Relaxed structures: Pd5SnGe

One point defect at a time was put into Pd5SnGe: Pd vacancy (12-fold site); Pd vacancy (11-fold site). The perfect cell has 28 atoms. Its lattice was held, and the atoms relaxed.

Pd5SnGe (P4/mmm), relaxed in r2SCAN+D3(BJ)-ATM:
{"group": "P4/mmm", "cell": {"a": 4.002, "c": 6.968}, "sites": [["Ge", "1b", 0, 0, 0.5], ["Pd", "1a", 0, 0, 0], ["Pd", "4i", 0, 0.5, 0.2871], ["Sn", "1c", 0.5, 0.5, 0]]}

A neutral Pd vacancy (12-fold site) in Pd5SnGe (P4/mmm), 28-atom cell, relaxed in r2SCAN:
{"group": "I4/mmm", "cell": {"a": 8.031, "c": 13.979}, "sites": [["Ge", "4d", 0, 0.5, 0.25], ["Ge", "4e", 0, 0, 0.2472], ["Pd", "2b", 0, 0, 0.5], ["Pd", "4c", 0, 0.5, 0], ["Pd", "16n", 0, 0.2496, 0.1406], ["Pd", "16n", 0, 0.2496, 0.3555], ["Sn", "8h", 0.2482, 0.2482, 0]]}

A neutral Pd vacancy (12-fold site) in Pd5SnGe (P4/mmm), 28-atom cell, relaxed in PBEsol:
{"group": "I4/mmm", "cell": {"a": 7.98, "c": 13.885}, "sites": [["Ge", "4d", 0, 0.5, 0.25], ["Ge", "4e", 0, 0, 0.2475], ["Pd", "2b", 0, 0, 0.5], ["Pd", "4c", 0, 0.5, 0], ["Pd", "16n", 0, 0.2496, 0.3559], ["Pd", "16n", 0, 0.2497, 0.1408], ["Sn", "8h", 0.2476, 0.2476, 0]]}

A neutral Pd vacancy (12-fold site) in Pd5SnGe (P4/mmm), 28-atom cell, relaxed in r2SCAN+D3(BJ)-ATM:
{"group": "I4/mmm", "cell": {"a": 8.005, "c": 13.936}, "sites": [["Ge", "4d", 0, 0.5, 0.25], ["Ge", "4e", 0, 0, 0.2473], ["Pd", "2b", 0, 0, 0.5], ["Pd", "4c", 0, 0.5, 0], ["Pd", "16n", 0, 0.2494, 0.1406], ["Pd", "16n", 0, 0.2496, 0.3555], ["Sn", "8h", 0.248, 0.248, 0]]}

A neutral Pd vacancy (11-fold site) in Pd5SnGe (P4/mmm), 28-atom cell, relaxed in r2SCAN:
27
Lattice="0 8.0312 0 -8.0312 0 0 4.0156 -4.0156 6.9896" pbc="T T T"
Pd 0 0.074 0.029
Pd 0 3.942 0.029
Pd -4.016 4.041 0.014
Sn -6.044 6.023 0.016
Sn -1.988 6.023 0.016
Pd -4.016 8.006 0.014
Pd -6.047 0.036 2.009
Pd -1.984 0.036 2.009
Pd -4.016 2.008 2.001
Pd -6.047 3.979 2.009
Pd -1.984 3.979 2.009
Pd -4.016 6.023 2.026
Pd 0 6.023 1.995
Ge -4.016 0.013 3.496
Ge 0 0.033 3.462
Ge -4.016 4.003 3.496
Ge 0 3.983 3.462
Pd -4.016 -2.008 4.966
Pd 0 -2.008 4.975
Pd -2.001 0.009 4.979
Pd 2.001 0.009 4.979
Pd -4.016 2.008 5.003
Pd 0 2.008 4.961
Pd -2.001 4.007 4.979
Pd 2.001 4.007 4.979
Sn -2.003 -2.008 6.978
Sn 2.003 -2.008 6.978

A neutral Pd vacancy (11-fold site) in Pd5SnGe (P4/mmm), 28-atom cell, relaxed in PBEsol:
27
Lattice="0 7.9798 0 -7.9798 0 0 3.9899 -3.9899 6.9426" pbc="T T T"
Pd 0 0.062 0.026
Pd 0 3.928 0.026
Pd -3.99 4.005 0.013
Sn -6.003 5.985 0.014
Sn -1.977 5.985 0.014
Pd -3.99 7.964 0.013
Pd -6.003 0.028 1.992
Pd -1.977 0.028 1.992
Pd -3.99 1.995 1.987
Pd -6.003 3.962 1.992
Pd -1.977 3.962 1.992
Pd -3.99 5.985 2.008
Pd 0 5.985 1.986
Ge 0 0.047 3.432
Ge 0 3.943 3.432
Ge -3.99 0.011 3.474
Ge -3.99 3.979 3.474
Pd -3.99 -1.995 4.939
Pd 0 -1.995 4.937
Pd -1.987 0.007 4.946
Pd 1.987 0.007 4.946
Pd 0 1.995 4.947
Pd -1.987 3.983 4.946
Pd 1.987 3.983 4.946
Pd -3.99 1.995 4.969
Sn -1.996 -1.995 6.939
Sn 1.996 -1.995 6.939

A neutral Pd vacancy (11-fold site) in Pd5SnGe (P4/mmm), 28-atom cell, relaxed in r2SCAN+D3(BJ)-ATM:
27
Lattice="0 8.0048 0 -8.0048 0 0 4.0024 -4.0024 6.968" pbc="T T T"
Pd 0 0.075 0.031
Pd 0 3.927 0.031
Pd -4.002 4.026 0.013
Sn -6.024 6.004 0.017
Sn -1.981 6.004 0.017
Pd -4.002 7.982 0.013
Pd -6.027 0.038 2.003
Pd -1.978 0.038 2.003
Pd -4.002 2.001 1.996
Pd -6.027 3.964 2.003
Pd -1.978 3.964 2.003
Pd -4.002 6.004 2.019
Pd 0 6.004 1.991
Ge 0 0.039 3.448
Ge 0 3.963 3.448
Ge -4.002 0.013 3.486
Ge -4.002 3.99 3.486
Pd 0 2.001 4.947
Pd -4.002 -2.001 4.951
Pd 0 -2.001 4.955
Pd -1.995 0.009 4.963
Pd 1.995 0.009 4.963
Pd -4.002 2.001 4.989
Pd -1.995 3.994 4.963
Pd 1.995 3.994 4.963
Sn -1.997 -2.001 6.957
Sn 1.997 -2.001 6.957
